Crystal record: TaW3S4Se4 (Imm2)

The starting structure is that of WS2 (P6_3/mmc), with 1/4 of the W replaced by Ta and 1/2 of the S replaced by Se in one ordered arrangement.

How was it computed?
Structure relaxed by r2SCAN+D3(BJ) in our DFT code. Relaxed separately: the hybrid HSE06+D3(BJ) (our DFT code) and rVV10 (our DFT code).

Computing times, on virtual CPUs of a shared AMD EPYC server
Method | k-points | One run
r2SCAN+D3(BJ) (our DFT code) | 9×9×9 | 3 min on 2 CPUs
r2SCAN+D3(BJ) (VASP) | 9×9×9 | not given
rVV10 (our DFT code) | 9×9×9 | 1.8 min on 2 CPUs
r2SCAN+D3(BJ)+SOC (our DFT code) | 9×9×9 | 2.4 min on 8 CPUs
MVS (VASP) | 9×9×9 | not given
HISS (our DFT code) | 9×9×9 | 3.1 min on 16 CPUs
HSE06+D3(BJ) (our DFT code) | 9×9×9 | 1.9 min on 16 CPUs
One run is the wall time to compute the 12-atom cell from scratch, at fixed geometry with those k-points, plus any analysis of its bands, orbitals and charges, which differs between methods.

The formation energy's elemental references include the S8 molecule. HSE06+D3(BJ) (our DFT code): In tests on layered crystals, this functional made a layer's own lattice about 1% too small, and put the layers about 3% too close. HSE06+D3(BJ) tends to make a metal's bands too wide and its moments too large, so a GGA is often nearer to measurement. The density of states is a broadened average over interpolated bands, and can be 20% or more from the value at the Fermi level itself.

What does the calculation predict?
Method | Formation energy (eV/atom) | Volume per atom (Å³) | Bulk modulus (GPa) | Density of states within 0.4 eV of E_F (states/eV per atom)
r2SCAN+D3(BJ) | −0.866 | 19.63 | n/a | 0.26
HSE06+D3(BJ) | −0.876 | 18.23 | n/a | 0.20
rVV10 | −0.731 | 20.40 | 54 | 0.31

It has no band gap in r2SCAN+D3(BJ), and the states at the Fermi level are mainly W d and Ta d. It has none in HISS or HSE06+D3(BJ) either. The tight-binding model GFN1-xTB disagrees on the density of states within 0.4 eV of E_F, giving 0.44 states/eV per atom.

What is known of its stability?
At 0 K, rVV10 finds no imaginary vibration at the zone centre.

Where are the atoms?
data_TaW3S4Se4
_symmetry_space_group_name_H-M 'Imm2'
_symmetry_Int_Tables_number 44
_cell_length_a 3.273
_cell_length_b 25.409
_cell_length_c 5.664
_cell_angle_alpha 90
_cell_angle_beta 90
_cell_angle_gamma 90
loop_
_atom_site_label
_atom_site_fract_x
_atom_site_fract_y
_atom_site_fract_z
S1 0 0.191 0.3395
S2 0 0.4386 0.666
Se1 0 0.3167 0.3396
Se2 0 0.0659 0.6548
Ta1 0 0.5 0.3376
W1 0 0.2499 0.6729
W2 0 0 0.3167